Relaxed structures: MoSi3C4

In MoSi3C4, every Mo atom was replaced by Nb or W. Each began in the structure of MoSi3C4, and the atoms and the lattice relaxed within its symmetry.

MoSi3C4 (P3m1), relaxed in optB88-vdW (CP2K):
{"group": "P3m1", "cell": {"a": 3.104, "c": 10.67}, "sites": [["C", "1a", 0, 0, 0.0182], ["C", "1a", 0, 0, 0.4919], ["C", "1b", "1/3", "2/3", 0.7281], ["C", "1c", "2/3", "1/3", 0.2554], ["Mo", "1a", 0, 0, 0.8183], ["Si", "1a", 0, 0, 0.312], ["Si", "1b", "1/3", "2/3", 0.5498], ["Si", "1c", "2/3", "1/3", 0.0742]]}

NbSi3C4 (P3m1), relaxed in r2SCAN (our DFT code):
{"group": "P3m1", "cell": {"a": 3.147, "c": 10.586}, "sites": [["C", "1a", 0, 0, 0.0204], ["C", "1a", 0, 0, 0.493], ["C", "1b", "1/3", "2/3", 0.7273], ["C", "1c", "2/3", "1/3", 0.2568], ["Nb", "1a", 0, 0, 0.8147], ["Si", "1a", 0, 0, 0.3118], ["Si", "1b", "1/3", "2/3", 0.5497], ["Si", "1c", "2/3", "1/3", 0.0743]]}

NbSi3C4 (P3m1), relaxed in optB88-vdW (CP2K):
{"group": "P3m1", "cell": {"a": 3.152, "c": 10.659}, "sites": [["C", "1a", 0, 0, 0.0204], ["C", "1a", 0, 0, 0.4926], ["C", "1b", "1/3", "2/3", 0.7264], ["C", "1c", "2/3", "1/3", 0.2568], ["Nb", "1a", 0, 0, 0.8154], ["Si", "1a", 0, 0, 0.3121], ["Si", "1b", "1/3", "2/3", 0.5495], ["Si", "1c", "2/3", "1/3", 0.0747]]}

WSi3C4 (P3m1), relaxed in r2SCAN (our DFT code):
{"group": "P3m1", "cell": {"a": 3.094, "c": 10.627}, "sites": [["C", "1a", 0, 0, 0.0181], ["C", "1a", 0, 0, 0.4919], ["C", "1b", "1/3", "2/3", 0.7289], ["C", "1c", "2/3", "1/3", 0.2553], ["Si", "1a", 0, 0, 0.3115], ["Si", "1b", "1/3", "2/3", 0.5493], ["Si", "1c", "2/3", "1/3", 0.0743], ["W", "1a", 0, 0, 0.8186]]}

WSi3C4 (P3m1), relaxed in optB88-vdW (CP2K):
{"group": "P3m1", "cell": {"a": 3.1, "c": 10.695}, "sites": [["C", "1a", 0, 0, 0.0181], ["C", "1a", 0, 0, 0.4916], ["C", "1b", "1/3", "2/3", 0.728], ["C", "1c", "2/3", "1/3", 0.2554], ["Si", "1a", 0, 0, 0.3119], ["Si", "1b", "1/3", "2/3", 0.5492], ["Si", "1c", "2/3", "1/3", 0.0747], ["W", "1a", 0, 0, 0.819]]}
